Relaxed structures: Pb3Mg2Sn3S8

In Pb3Mg2Sn3S8, a fraction x of the Mg atoms was replaced by Zn. Every composition used one cell of 16 atoms with 2 of these sites, and the atoms and the lattice relaxed.

Pb3Zn2Sn3S8 (Cm), relaxed in PBEsol (GPAW):
{"group": "Cm", "cell": {"a": 30.586, "b": 3.947, "c": 6.178, "beta": 98.3}, "sites": [["Pb", "2a", 0.0953, 0, 0.3917], ["Pb", "2a", 0.1356, 0.5, 0.9848], ["Pb", "2a", 0.2324, 0, 0.6961], ["S", "2a", 0.0348, 0.5, 0.2342], ["S", "2a", 0.0778, 0, 0.8018], ["S", "2a", 0.168, 0.5, 0.6027], ["S", "2a", 0.2118, 0, 0.1137], ["S", "2a", 0.3027, 0.5, 0.94], ["S", "2a", 0.3394, 0, 0.4327], ["S", "2a", 0.4312, 0.5, 0.279], ["S", "2a", 0.4684, 0, 0.7691], ["Sn", "2a", 0.2657, 0.5, 0.2859], ["Sn", "2a", 0.3642, 0, 0.0445], ["Sn", "2a", 0.392, 0.5, 0.6243], ["Zn", "2a", 0.0077, 0, 0.9002], ["Zn", "2a", 0.473, 0, 0.3991]]}
